Relaxed structures: Cd2HgSe3

One point defect at a time was put into Cd2HgSe3: Cd vacancy (site 2 of 2); Cd-on-Hg antisite. The perfect cell has 24 atoms. Its lattice was held, and the atoms relaxed.

A neutral Cd vacancy (site 2 of 2) in Cd2HgSe3 (P3m1), 24-atom cell, spin-polarized, relaxed in PBEsol (VASP):
{"group": "P3m1", "cell": {"a": 8.645, "c": 10.57}, "sites": [["Cd", "1c", "2/3", "1/3", 0.0026], ["Cd", "3d", 0.1603, 0.3206, 0.0072], ["Cd", "3d", 0.5056, 0.0111, 0.34], ["Hg", "1b", "1/3", "2/3", 0.6674], ["Hg", "3d", 0.3339, 0.167, 0.6511], ["Se", "1a", 0, 0, 0.1052], ["Se", "1b", "1/3", "2/3", 0.4155], ["Se", "1c", "2/3", "1/3", 0.7481], ["Se", "3d", 0.0015, 0.5007, 0.0848], ["Se", "3d", 0.1647, 0.3294, 0.7532], ["Se", "3d", 0.3119, 0.1559, 0.4065]]}

A neutral Cd-on-Hg antisite in Cd2HgSe3 (P3m1), 24-atom cell, relaxed in PBEsol (VASP):
{"group": "P3m1", "cell": {"a": 8.645, "c": 10.57}, "sites": [["Cd", "1a", 0, 0, 0.6656], ["Cd", "1b", "1/3", "2/3", 0.0018], ["Cd", "1c", "2/3", "1/3", 0.3327], ["Cd", "3d", 0.1665, 0.3329, 0.3333], ["Cd", "3d", 0.3333, 0.1666, 0.0009], ["Hg", "3d", 0.5002, 0.0003, 0.6664], ["Se", "1a", 0, 0, 0.4162], ["Se", "1b", "1/3", "2/3", 0.752], ["Se", "1c", "2/3", "1/3", 0.0826], ["Se", "3d", 0.1666, 0.3331, 0.0833], ["Se", "3d", 0.3313, 0.1656, 0.751], ["Se", "3d", 0.5001, 0.0001, 0.4148]]}
